Relaxed structures: WMo

Films of WMo with (010) faces were cut to different thicknesses. Each has the bulk's composition, and bare surfaces. Indices refer to the conventional cell of the ordered crystal (Cmme). On the cubic axes of the simpler crystal in which Mo and W aren't told apart, (010) is of the type {110}. The in-plane lattice was held at the bulk's, and all atoms relaxed.

The (010) surface of WMo (Cmme), 4.5 Å film, relaxed in r2SCAN (VASP):
8
Lattice="8.9334 0 0 0 3.1623 0 0 0 15.2292" pbc="T T F"
Mo 3.322 0 6.617
W 7.841 0 6.566
W 1.092 1.581 6.566
Mo 5.612 1.581 6.617
Mo 5.612 0 8.612
Mo 3.322 1.581 8.612
W 1.092 0 8.663
W 7.841 1.581 8.663

The (010) surface of WMo (Cmme), 4.5 Å film, relaxed in PBEsol (VASP):
8
Lattice="8.8719 0 0 0 3.1433 0 0 0 15.2292" pbc="T T F"
Mo 3.312 0 6.616
W 7.774 0 6.578
W 1.098 1.572 6.578
Mo 5.56 1.572 6.616
Mo 5.56 0 8.613
Mo 3.312 1.572 8.613
W 1.098 0 8.652
W 7.774 1.572 8.652

The (010) surface of WMo (Cmme), 6.7 Å film, relaxed in r2SCAN (VASP):
12
Lattice="8.9334 0 0 0 3.1623 0 0 0 17.4583" pbc="T T F"
Mo 3.345 0 6.575
W 7.819 0 6.563
W 1.114 1.581 6.563
Mo 5.588 1.581 6.575
W 1.124 0 8.729
Mo 5.578 0 8.729
Mo 3.355 1.581 8.729
W 7.81 1.581 8.729
Mo 3.345 0 10.883
W 7.819 0 10.896
W 1.114 1.581 10.896
Mo 5.588 1.581 10.883

The (010) surface of WMo (Cmme), 8.9 Å film, relaxed in r2SCAN (VASP):
16
Lattice="8.9334 0 0 0 3.1623 0 0 0 19.6875" pbc="T T F"
Mo 3.341 0 6.566
W 7.824 0 6.552
W 1.109 1.581 6.552
Mo 5.593 1.581 6.566
W 1.121 0 8.717
Mo 5.58 0 8.709
Mo 3.354 1.581 8.709
W 7.813 1.581 8.717
Mo 3.354 0 10.979
W 7.813 0 10.97
W 1.121 1.581 10.97
Mo 5.58 1.581 10.979
W 1.109 0 13.135
Mo 5.593 0 13.122
Mo 3.341 1.581 13.122
W 7.824 1.581 13.135
